Crystal record: Y6PdPtAg4 (I4/mmm)

Y6PdPtAg4 was derived from Y3NiAg2 (P4/mmm) by replacing Ni by Pt, then replacing 50% of the Pt by Pd in an ordered pattern.

Method
The geometry is from r2SCAN (VASP, 450 eV cutoff) under symmetry constraints. Single-point runs followed with MN15-L (VASP). Values from PBEsol (VASP) and the machine-learned potential MACE-MPA-0 follow a separate relaxation.

Computing times, on virtual CPUs of a shared Intel Xeon server
Method | k-points | One run
r2SCAN (VASP) | 6×6×6 | not given
r2SCAN (GPAW) | 6×6×6 | 20 min on 8 CPUs
PBEsol (VASP) | 6×6×6 | not given
MN15-L (VASP) | 6×6×6 | not given
MACE-MPA-0 | n/a | under 1 s on 1 CPU
One run is the wall time to compute the 12-atom cell from scratch, at fixed geometry with those k-points, plus any analysis of its bands, orbitals and charges, which differs between methods.

MN15-L is a nonseparable meta-GGA of the Minnesota family, fitted mostly to molecules. The density of states is a broadened average over interpolated bands, and can be 20% or more from the value at the Fermi level itself. The k-mesh alone can make changes of about 3% in the density of states, so its trend here is hardly resolved.

Structure
Tetragonal, I4/mmm (No. 139), with a = 5.046 Å, c = 21.621 Å
Pd 2b (0, 0, 1/2)
Pt 2a (0, 0, 0)
Y 4d (0, 1/2, 1/4), 8g (0, 1/2, 0.0780)
Ag 4e (0, 0, 0.3356), 4e (0, 0, 0.1662)

Properties
Property | r2SCAN | PBEsol | MACE-MPA-0 | MN15-L
Formation energy (eV/atom) | −0.611 | −0.573 | −0.588 | n/a
Volume per atom (Å³) | 22.93 | 22.15 | 23.41 | n/a
Bulk modulus (GPa) | n/a | n/a | 70 | n/a
Density of states within 0.4 eV of E_F (states/eV per atom) | 0.65 | 0.74 | n/a | 0.86

It has no band gap in r2SCAN.

Stability
At 0 K, MACE-MPA-0 finds no imaginary vibration in a supercell of 48 atoms. Its r2SCAN energy of mixing from Y3PtAg2 and Y3PdAg2 in the P4/mmm structure is −3 meV/atom.